Computed properties of MgZrAuPd (F-43m)

MgZrAuPd was built from MgZrAuAg (F-43m) by replacing Ag by Pd.

How was it computed?
We optimised the atoms and lattice with plane-wave r2SCAN in our DFT code, keeping the symmetry. For comparison we relaxed it with the hybrid HSE06 (our DFT code), PBEsol (VASP) and PBEsol+SOC (our DFT code).

Computing times, on virtual CPUs of a shared AMD EPYC server
Method | k-points | One run
r2SCAN (our DFT code) | 9×9×9 | 27 s on 1 CPU
r2SCAN (GPAW) | 9×9×9 | not given
PBEsol (VASP) | 9×9×9 | not given
PBEsol+SOC (our DFT code) | 9×9×9 | 25 s on 1 CPU
MS-PBEl (VASP) | 9×9×9 | not given
r2SCAN+SOC (our DFT code) | 9×9×9 | 35 s on 1 CPU
HSE06 (our DFT code) | 7×7×7 | 43 s on 2 CPUs
RPA@r2SCAN (VASP) | n/a | not given
One run is the wall time to compute the 4-atom cell from scratch, at fixed geometry with those k-points, plus any analysis of its bands, orbitals and charges, which differs between methods. The RPA's time for a cell covers about twenty starts of its program, on the primitive cell and several k-meshes, which count as one run.

The Fermi velocity is from interpolated bands, which at times puts it 10 to 20% too low. HSE06 tends to make a metal's bands too wide and its moments too large, so a GGA is often nearer to measurement. The density of states is a broadened average over interpolated bands, and can be 20% or more from the value at the Fermi level itself.

What does the calculation predict?
Property | r2SCAN | HSE06 | PBEsol | PBEsol+SOC
Formation energy (eV/atom) | −0.671 | −0.699 | −0.655 | −0.662
Volume per atom (Å³) | 18.02 | 18.03 | 17.65 | 17.60
Bulk modulus (GPa) | n/a | 126 | 133 | 134
Density of states at E_F (states/eV per atom) | 0.64 | 0.54 | 0.68 | 0.66
Shear modulus (GPa) | n/a | 32 | 34 | 34
Debye temperature from elasticity (K) | n/a | 233 | 241 | 241
Highest phonon at Γ (cm⁻¹) | 249 | 249 | 254 | 254
Mean Fermi velocity (10⁵ m/s) | 5.3 | 6.4 | 4.9 | 4.6

It has no band gap in r2SCAN. It has none in HSE06 either.

What is known of its stability?
At 0 K, r2SCAN finds no imaginary vibration at the zone centre. The RPA's numerical error is about 5 meV per atom in a crystal with a clear gap and 15 in one without, or at times three times that, so it doesn't resolve smaller differences. In RPA@r2SCAN (VASP), at the r2SCAN geometry, this crystal's formation energy from the elements is −0.629 eV/atom.

Where are the atoms?
{"space_group": "F-43m (No. 216)", "abc_angstrom": [6.606, 6.606, 6.606], "angles": [90, 90, 90], "sites": [["Mg", "4a", 0, 0, 0], ["Zr", "4b", 0, 0, 0.5], ["Pd", "4c", 0.25, 0.25, 0.25], ["Au", "4d", 0.25, 0.25, 0.75]]}